Computed properties of W2NbAl5 (I4/mmm)

W2NbAl5 was built from Ti2NbAl5 (I4/mmm) by replacing Ti by W.

VASP relaxed the cell in r2SCAN, with PBE PAW potentials (Al, Nb_sv, W_sv), a 450 eV cutoff, Gaussian smearing of 0.1 eV. That geometry also served for the hybrid HSE06 (VASP). A copy was also relaxed with PBEsol (VASP).

Computing times, on virtual CPUs of a shared Intel Xeon server
Method | k-points | One run
r2SCAN (VASP) | 9×9×9 | not given
r2SCAN (GPAW) | 9×9×9 | 9.4 min on 6 CPUs
PBEsol (VASP) | 9×9×9 | not given
MS2 (GPAW) | 9×9×9 | 8.7 min on 6 CPUs
TM (VASP) | 9×9×9 | not given
HSE06 (VASP) | 8×8×8 | not given
HSEsol (VASP) | 8×8×8 | not given
RPA@r2SCAN (VASP) | n/a | not given
PBEsol+DMFT (w2dynamics) | 10×10×10 | not given
One run is the wall time to compute the 8-atom cell from scratch, at fixed geometry with those k-points, plus any analysis of its bands, orbitals and charges, which differs between methods. HSE06 (VASP) takes its exact exchange from every second k-point along each axis. HSEsol (VASP) takes its exact exchange from every second k-point along each axis. The RPA's time for a cell covers about twenty starts of its program, on the primitive cell and several k-meshes, which count as one run. DMFT's k-points and times are for primitive cells, which can have fewer atoms, and one run covers its bands and all the iterations of its loop.

A machine-learned potential finds that this structure, once disturbed, distorts and gains at least 16 meV per atom. HSE06 tends to make a metal's bands too wide and its moments too large, so a GGA is often nearer to measurement. The density of states is a broadened average over interpolated bands, and can be 20% or more from the value at the Fermi level itself.

The crystal is tetragonal (I4/mmm). Its primitive cell in extended XYZ format, in Å:
8
Lattice="0 0 3.8526 -3.8526 0 0 1.9263 -8.348 1.9263" pbc="T T T"
Al -1.926 0 1.926
Al -1.926 -6.228 3.853
Al 0 -2.12 1.926
Al 0 -6.228 1.926
Al -1.926 -2.12 3.853
W -1.926 -4.139 1.926
W 0 -4.209 3.853
Nb 0 0 0

Property | r2SCAN | HSE06 | PBEsol
Formation energy (eV/atom) | −0.169 | n/a | −0.128
Volume per atom (Å³) | 15.49 | n/a | 15.40
Bulk modulus (GPa) | 167 | n/a | 163
Density of states at E_F (states/eV per atom) | 0.48 | 0.38 | 0.55
Shear modulus (GPa) | 66 | n/a | 59
Highest phonon at Γ (cm⁻¹) | n/a | n/a | 356

It has no band gap in r2SCAN, and the states at the Fermi level are mainly W d and Nb d. It has none in HSE06 or HSEsol either. Dynamical mean-field theory (PBEsol+DMFT in w2dynamics; U = 3 eV and J = 0.48 eV on Nb d) describes the paramagnet at 600 K. Such results depend on U and J. The paramagnet is a Fermi liquid. It has a mass enhancement of 1.0 and no large unscreened d moment.

At 0 K, PBEsol finds no imaginary vibration at the zone centre, though the machine-learned potential PET-OMAD-S finds it unstable, with imaginary vibration in a supercell of 32 atoms (down to 58i cm⁻¹). The RPA's numerical error is about 5 meV per atom in a crystal with a clear gap and 15 in one without, or at times three times that, so it doesn't resolve smaller differences. In RPA@r2SCAN (VASP), at the r2SCAN geometry, this crystal's formation energy from the elements is −0.137 eV/atom.